Relaxed structures: TiTa2WN4

In TiTa2WN4, one Ta atom in 8 (site 1 of 2) was replaced by Nb or Pb. All runs used one cell of 32 atoms, in which the atoms and the lattice relaxed.

TiTa2WN4 (P3m1), relaxed in r2SCAN+SOC:
{"group": "P3m1", "cell": {"a": 2.902, "c": 11.351}, "sites": [["N", "1c", "2/3", "1/3", 0.0057], ["N", "1c", "2/3", "1/3", 0.2462], ["N", "1c", "2/3", "1/3", 0.4971], ["N", "1c", "2/3", "1/3", 0.7512], ["Ta", "1a", 0, 0, 0.6203], ["Ta", "1a", 0, 0, 0.8757], ["Ti", "1a", 0, 0, 0.3748], ["W", "1a", 0, 0, 0.1289]]}

TiTa2WN4 (P3m1), relaxed in HISS:
{"group": "P3m1", "cell": {"a": 2.881, "c": 11.281}, "sites": [["N", "1c", "2/3", "1/3", 0.2485], ["N", "1c", "2/3", "1/3", 0.5033], ["N", "1c", "2/3", "1/3", 0.7547], ["N", "1c", "2/3", "1/3", 0.9932], ["Ta", "1a", 0, 0, 0.1244], ["Ta", "1a", 0, 0, 0.38], ["Ti", "1a", 0, 0, 0.625], ["W", "1a", 0, 0, 0.8709]]}

Nb substituting for Ta (site 1 of 2) in TiTa2WN4 (P3m1), 1 in 8, relaxed in r2SCAN:
{"group": "P3m1", "cell": {"a": 5.807, "c": 11.356}, "sites": [["N", "1b", "1/3", "2/3", 0.2486], ["N", "1b", "1/3", "2/3", 0.503], ["N", "1b", "1/3", "2/3", 0.7539], ["N", "1b", "1/3", "2/3", 0.9944], ["N", "3d", 0.3331, 0.1666, 0.7539], ["N", "3d", 0.3332, 0.1666, 0.5029], ["N", "3d", 0.3354, 0.1677, 0.2492], ["N", "3d", 0.3355, 0.1678, 0.9935], ["Nb", "1a", 0, 0, 0.124], ["Ta", "1a", 0, 0, 0.3793], ["Ta", "3d", 0.5, 0, 0.3798], ["Ta", "3d", 0.5004, 0.0009, 0.1245], ["Ti", "1a", 0, 0, 0.6251], ["Ti", "3d", 0, 0.5, 0.6252], ["W", "1a", 0, 0, 0.8714], ["W", "3d", 0.5001, 0.0002, 0.871]]}

Nb substituting for Ta (site 1 of 2) in TiTa2WN4 (P3m1), 1 in 8, relaxed in PBEsol:
{"group": "P3m1", "cell": {"a": 5.781, "c": 11.283}, "sites": [["N", "1b", "1/3", "2/3", 0.2492], ["N", "1b", "1/3", "2/3", 0.5037], ["N", "1b", "1/3", "2/3", 0.7525], ["N", "1b", "1/3", "2/3", 0.9946], ["N", "3d", 0.3331, 0.1665, 0.7526], ["N", "3d", 0.3332, 0.1666, 0.5036], ["N", "3d", 0.335, 0.1675, 0.2496], ["N", "3d", 0.3352, 0.1676, 0.9939], ["Nb", "1a", 0, 0, 0.1239], ["Ta", "1a", 0, 0, 0.3794], ["Ta", "3d", 0, 0.5, 0.3799], ["Ta", "3d", 0.5004, 0.0008, 0.1243], ["Ti", "1a", 0, 0, 0.6254], ["Ti", "3d", 0, 0.5, 0.6255], ["W", "1a", 0, 0, 0.8711], ["W", "3d", 0.5001, 0.0002, 0.8708]]}

Nb substituting for Ta (site 1 of 2) in TiTa2WN4 (P3m1), 1 in 8, relaxed in r2SCAN+SOC:
{"group": "P3m1", "cell": {"a": 5.806, "c": 11.351}, "sites": [["N", "1b", "1/3", "2/3", 0.2487], ["N", "1b", "1/3", "2/3", 0.503], ["N", "1b", "1/3", "2/3", 0.7538], ["N", "1b", "1/3", "2/3", 0.9945], ["N", "3d", 0.3331, 0.1666, 0.7538], ["N", "3d", 0.3332, 0.1666, 0.5029], ["N", "3d", 0.3354, 0.1677, 0.2492], ["N", "3d", 0.3355, 0.1678, 0.9936], ["Nb", "1a", 0, 0, 0.124], ["Ta", "1a", 0, 0, 0.3793], ["Ta", "3d", 0.5, 0, 0.3798], ["Ta", "3d", 0.5004, 0.0008, 0.1245], ["Ti", "1a", 0, 0, 0.6251], ["Ti", "3d", 0, 0.5, 0.6252], ["W", "1a", 0, 0, 0.8714], ["W", "3d", 0.5001, 0.0002, 0.8711]]}

Nb substituting for Ta (site 1 of 2) in TiTa2WN4 (P3m1), 1 in 8, relaxed in HSE06:
{"group": "P3m1", "cell": {"a": 5.782, "c": 11.31}, "sites": [["N", "1b", "1/3", "2/3", 0.2485], ["N", "1b", "1/3", "2/3", 0.5034], ["N", "1b", "1/3", "2/3", 0.7543], ["N", "1b", "1/3", "2/3", 0.9938], ["N", "3d", 0.3331, 0.1665, 0.7544], ["N", "3d", 0.3332, 0.1666, 0.5033], ["N", "3d", 0.335, 0.1675, 0.2488], ["N", "3d", 0.3351, 0.1676, 0.9932], ["Nb", "1a", 0, 0, 0.124], ["Ta", "1a", 0, 0, 0.3793], ["Ta", "3d", 0.5, 0, 0.3799], ["Ta", "3d", 0.5004, 0.0009, 0.1244], ["Ti", "1a", 0, 0, 0.625], ["Ti", "3d", 0, 0.5, 0.6251], ["W", "1a", 0, 0, 0.8714], ["W", "3d", 0.5001, 0.0001, 0.871]]}

Nb substituting for Ta (site 1 of 2) in TiTa2WN4 (P3m1), 1 in 8, relaxed in HISS:
{"group": "P3m1", "cell": {"a": 5.763, "c": 11.278}, "sites": [["N", "1b", "1/3", "2/3", 0.2483], ["N", "1b", "1/3", "2/3", 0.5034], ["N", "1b", "1/3", "2/3", 0.7548], ["N", "1b", "1/3", "2/3", 0.9934], ["N", "3d", 0.3331, 0.1666, 0.7549], ["N", "3d", 0.3332, 0.1666, 0.5032], ["N", "3d", 0.3351, 0.1676, 0.2487], ["N", "3d", 0.3352, 0.1676, 0.9928], ["Nb", "1a", 0, 0, 0.1241], ["Ta", "1a", 0, 0, 0.3795], ["Ta", "3d", 0.5, 0, 0.3801], ["Ta", "3d", 0.5005, 0.0009, 0.1246], ["Ti", "1a", 0, 0, 0.6249], ["Ti", "3d", 0, 0.5, 0.625], ["W", "1a", 0, 0, 0.8713], ["W", "3d", 0.5001, 0.0001, 0.8709]]}

Pb substituting for Ta (site 1 of 2) in TiTa2WN4 (P3m1), 1 in 8, relaxed in r2SCAN:
{"group": "P3m1", "cell": {"a": 5.828, "c": 11.552}, "sites": [["N", "1b", "1/3", "2/3", 0.2467], ["N", "1b", "1/3", "2/3", 0.5054], ["N", "1b", "1/3", "2/3", 0.7541], ["N", "1b", "1/3", "2/3", 0.9929], ["N", "3d", 0.3337, 0.1669, 0.7519], ["N", "3d", 0.3344, 0.1672, 0.5051], ["N", "3d", 0.3495, 0.1747, 0.9782], ["N", "3d", 0.3551, 0.1776, 0.2629], ["Pb", "1a", 0, 0, 0.132], ["Ta", "1a", 0, 0, 0.3845], ["Ta", "3d", 0.5008, 0.0017, 0.1254], ["Ta", "3d", 0.5012, 0.0024, 0.3831], ["Ti", "1a", 0, 0, 0.6242], ["Ti", "3d", 0.0018, 0.5009, 0.6242], ["W", "1a", 0, 0, 0.8671], ["W", "3d", 0.5016, 0.0031, 0.8669]]}

Pb substituting for Ta (site 1 of 2) in TiTa2WN4 (P3m1), 1 in 8, relaxed in PBEsol:
{"group": "P3m1", "cell": {"a": 5.802, "c": 11.482}, "sites": [["N", "1b", "1/3", "2/3", 0.2477], ["N", "1b", "1/3", "2/3", 0.506], ["N", "1b", "1/3", "2/3", 0.7528], ["N", "1b", "1/3", "2/3", 0.9929], ["N", "3d", 0.3334, 0.1667, 0.7506], ["N", "3d", 0.3343, 0.1672, 0.5056], ["N", "3d", 0.3497, 0.1749, 0.9785], ["N", "3d", 0.3558, 0.1779, 0.2633], ["Pb", "1a", 0, 0, 0.1317], ["Ta", "1a", 0, 0, 0.3844], ["Ta", "3d", 0.5009, 0.0018, 0.1252], ["Ta", "3d", 0.501, 0.002, 0.3832], ["Ti", "1a", 0, 0, 0.6246], ["Ti", "3d", 0.0017, 0.5008, 0.6246], ["W", "1a", 0, 0, 0.867], ["W", "3d", 0.5015, 0.003, 0.8666]]}

Pb substituting for Ta (site 1 of 2) in TiTa2WN4 (P3m1), 1 in 8, relaxed in r2SCAN+SOC:
{"group": "P3m1", "cell": {"a": 5.826, "c": 11.548}, "sites": [["N", "1b", "1/3", "2/3", 0.2467], ["N", "1b", "1/3", "2/3", 0.5054], ["N", "1b", "1/3", "2/3", 0.754], ["N", "1b", "1/3", "2/3", 0.9932], ["N", "3d", 0.3337, 0.1668, 0.7516], ["N", "3d", 0.3343, 0.1672, 0.5051], ["N", "3d", 0.3497, 0.1749, 0.9781], ["N", "3d", 0.3555, 0.1777, 0.2632], ["Pb", "1a", 0, 0, 0.1321], ["Ta", "1a", 0, 0, 0.3844], ["Ta", "3d", 0.5009, 0.0018, 0.1254], ["Ta", "3d", 0.5012, 0.0024, 0.3831], ["Ti", "1a", 0, 0, 0.6243], ["Ti", "3d", 0.0017, 0.5009, 0.6243], ["W", "1a", 0, 0, 0.867], ["W", "3d", 0.5016, 0.0033, 0.8668]]}

Pb substituting for Ta (site 1 of 2) in TiTa2WN4 (P3m1), 1 in 8, relaxed in HSE06:
{"group": "P3m1", "cell": {"a": 5.803, "c": 11.493}, "sites": [["N", "1b", "1/3", "2/3", 0.2461], ["N", "1b", "1/3", "2/3", 0.5057], ["N", "1b", "1/3", "2/3", 0.7545], ["N", "1b", "1/3", "2/3", 0.9922], ["N", "3d", 0.3338, 0.1669, 0.7524], ["N", "3d", 0.3343, 0.1672, 0.5054], ["N", "3d", 0.3493, 0.1746, 0.9787], ["N", "3d", 0.3551, 0.1775, 0.2617], ["Pb", "1a", 0, 0, 0.1326], ["Ta", "1a", 0, 0, 0.3843], ["Ta", "3d", 0.5008, 0.0017, 0.1252], ["Ta", "3d", 0.5012, 0.0025, 0.383], ["Ti", "1a", 0, 0, 0.6243], ["Ti", "3d", 0.0015, 0.5007, 0.6242], ["W", "1a", 0, 0, 0.8674], ["W", "3d", 0.5017, 0.0033, 0.867]]}

Pb substituting for Ta (site 1 of 2) in TiTa2WN4 (P3m1), 1 in 8, relaxed in HISS:
{"group": "P3m1", "cell": {"a": 5.783, "c": 11.455}, "sites": [["N", "1b", "1/3", "2/3", 0.2456], ["N", "1b", "1/3", "2/3", 0.5055], ["N", "1b", "1/3", "2/3", 0.7551], ["N", "1b", "1/3", "2/3", 0.992], ["N", "3d", 0.3338, 0.1669, 0.7531], ["N", "3d", 0.3343, 0.1671, 0.5053], ["N", "3d", 0.3493, 0.1746, 0.9788], ["N", "3d", 0.3548, 0.1774, 0.2612], ["Pb", "1a", 0, 0, 0.133], ["Ta", "1a", 0, 0, 0.3844], ["Ta", "3d", 0.5009, 0.0018, 0.1252], ["Ta", "3d", 0.5013, 0.0026, 0.383], ["Ti", "1a", 0, 0, 0.6241], ["Ti", "3d", 0.0014, 0.5007, 0.624], ["W", "1a", 0, 0, 0.8675], ["W", "3d", 0.5017, 0.0034, 0.867]]}
